Relaxed structures: PbCd2SeTe2

In PbCd2SeTe2, every Cd atom was replaced by Mg, Mn, Zn or Hg. Each began in the structure of PbCd2SeTe2, and the atoms and the lattice relaxed within its symmetry.

PbCd2SeTe2 (P3m1), unstable to distortion according to a learned potential, relaxed in r2SCAN (VASP):
{"group": "P3m1", "cell": {"a": 4.526, "c": 12.302}, "sites": [["Cd", "1a", 0, 0, 0.0057], ["Cd", "1c", "2/3", "1/3", 0.3196], ["Pb", "1b", "1/3", "2/3", 0.6853], ["Se", "1b", "1/3", "2/3", 0.9445], ["Te", "1a", 0, 0, 0.2405], ["Te", "1c", "2/3", "1/3", 0.5543]]}

PbCd2SeTe2 (P3m1), unstable to distortion according to a learned potential, relaxed in PBEsol (VASP):
{"group": "P3m1", "cell": {"a": 4.484, "c": 12.165}, "sites": [["Cd", "1a", 0, 0, 0.0057], ["Cd", "1c", "2/3", "1/3", 0.3201], ["Pb", "1b", "1/3", "2/3", 0.6861], ["Se", "1b", "1/3", "2/3", 0.9438], ["Te", "1a", 0, 0, 0.2402], ["Te", "1c", "2/3", "1/3", 0.5541]]}

PbMg2SeTe2 (P3m1), unstable to distortion according to a learned potential, relaxed in PBEsol (VASP):
{"group": "P3m1", "cell": {"a": 4.422, "c": 12.114}, "sites": [["Mg", "1a", 0, 0, 0.0047], ["Mg", "1c", "2/3", "1/3", 0.3182], ["Pb", "1b", "1/3", "2/3", 0.688], ["Se", "1b", "1/3", "2/3", 0.9482], ["Te", "1a", 0, 0, 0.2387], ["Te", "1c", "2/3", "1/3", 0.5522]]}

PbMn2SeTe2 (P3m1), spin-polarized, not the ground state, unstable to distortion according to a learned potential, relaxed in PBEsol (VASP):
{"group": "P3m1", "cell": {"a": 4.291, "c": 11.882}, "sites": [["Mn", "1a", 0, 0, 0.0056], ["Mn", "1c", "2/3", "1/3", 0.319], ["Pb", "1b", "1/3", "2/3", 0.69], ["Se", "1b", "1/3", "2/3", 0.9556], ["Te", "1a", 0, 0, 0.237], ["Te", "1c", "2/3", "1/3", 0.5427]]}

PbZn2SeTe2 (P3m1), unstable to distortion according to a learned potential, relaxed in PBEsol (VASP):
{"group": "P3m1", "cell": {"a": 4.212, "c": 11.892}, "sites": [["Pb", "1b", "1/3", "2/3", 0.6862], ["Se", "1b", "1/3", "2/3", 0.9589], ["Te", "1a", 0, 0, 0.2406], ["Te", "1c", "2/3", "1/3", 0.5381], ["Zn", "1a", 0, 0, 0.0138], ["Zn", "1c", "2/3", "1/3", 0.3124]]}

PbHg2SeTe2 (P3m1), unstable to distortion according to a learned potential, relaxed in PBEsol (VASP):
{"group": "P3m1", "cell": {"a": 4.514, "c": 12.14}, "sites": [["Hg", "1a", 0, 0, 0.0049], ["Hg", "1c", "2/3", "1/3", 0.3188], ["Pb", "1b", "1/3", "2/3", 0.6859], ["Se", "1b", "1/3", "2/3", 0.9439], ["Te", "1a", 0, 0, 0.2411], ["Te", "1c", "2/3", "1/3", 0.5554]]}

PbHg2SeTe2 (P3m1), held on the lattice of PbCd2SeTe2, relaxed in r2SCAN (VASP):
{"group": "P3m1", "cell": {"a": 4.528, "c": 12.297}, "sites": [["Hg", "1a", 0, 0, 0.0055], ["Hg", "1c", "2/3", "1/3", 0.3186], ["Pb", "1b", "1/3", "2/3", 0.6853], ["Se", "1b", "1/3", "2/3", 0.9444], ["Te", "1a", 0, 0, 0.2412], ["Te", "1c", "2/3", "1/3", 0.555]]}

PbHg2SeTe2 (P3m1), held on the lattice of PbCd2SeTe2, relaxed in PBEsol (VASP):
{"group": "P3m1", "cell": {"a": 4.486, "c": 12.157}, "sites": [["Hg", "1a", 0, 0, 0.0052], ["Hg", "1c", "2/3", "1/3", 0.3196], ["Pb", "1b", "1/3", "2/3", 0.6864], ["Se", "1b", "1/3", "2/3", 0.9433], ["Te", "1a", 0, 0, 0.2405], ["Te", "1c", "2/3", "1/3", 0.555]]}
